Relaxed structures: TaSnSe4

The amount of Nb in TaSnSe4 was varied, by putting it in place of one Ta atom in cells of 36 and 24 atoms. In each cell the atoms and the lattice relaxed.

Nb substituting for Ta in TaSnSe4 (P-3m1), 16.7% Nb, relaxed in PBE+D3(BJ) (GPAW):
{"group": "P31m", "cell": {"a": 6.213, "c": 24.402}, "sites": [["Nb", "1a", 0, 0, 0.127], ["Se", "1a", 0, 0, 0.3048], ["Se", "1a", 0, 0, 0.4504], ["Se", "1a", 0, 0, 0.8078], ["Se", "1a", 0, 0, 0.9408], ["Se", "2b", "1/3", "2/3", 0.3048], ["Se", "2b", "1/3", "2/3", 0.4504], ["Se", "2b", "1/3", "2/3", 0.8078], ["Se", "2b", "1/3", "2/3", 0.9407], ["Se", "3c", 0, 0.6652, 0.193], ["Se", "3c", 0, 0.6655, 0.0602], ["Se", "3c", 0, 0.6667, 0.5488], ["Se", "3c", 0, 0.6667, 0.6943], ["Sn", "1a", 0, 0, 0.6226], ["Sn", "2b", "1/3", "2/3", 0.6226], ["Sn", "3c", 0, 0.6667, 0.3766], ["Ta", "2b", "1/3", "2/3", 0.1267], ["Ta", "3c", 0, 0.6667, 0.8741]]}

Nb substituting for Ta in TaSnSe4 (P-3m1), 25% Nb, relaxed in PBE+D3(BJ) (GPAW):
24
Lattice="3.5828 0 0 -1.7914 3.1028 0 0 0 49.0916" pbc="T T T"
Se 0 2.069 1.508
Nb 1.791 1.034 3.132
Se 0 2.069 4.744
Se 1.791 1.034 7.461
Sn 0 2.069 9.214
Se 1.791 1.034 11.018
Se 0 2.069 13.422
Sn 1.791 1.034 15.228
Se 0 2.069 16.976
Se 1.791 1.034 19.796
Ta 0 2.069 21.421
Se 1.791 1.034 23.054
Se 0 2.069 26.021
Ta 1.791 1.034 27.654
Se 0 2.069 29.279
Se 1.791 1.034 32.099
Sn 0 2.069 33.845
Se 1.791 1.034 35.654
Se 0 2.069 38.036
Sn 1.791 1.034 39.844
Se 0 2.069 41.592
Se 1.791 1.034 44.408
Ta 0 2.069 46.03
Se 1.791 1.034 47.663
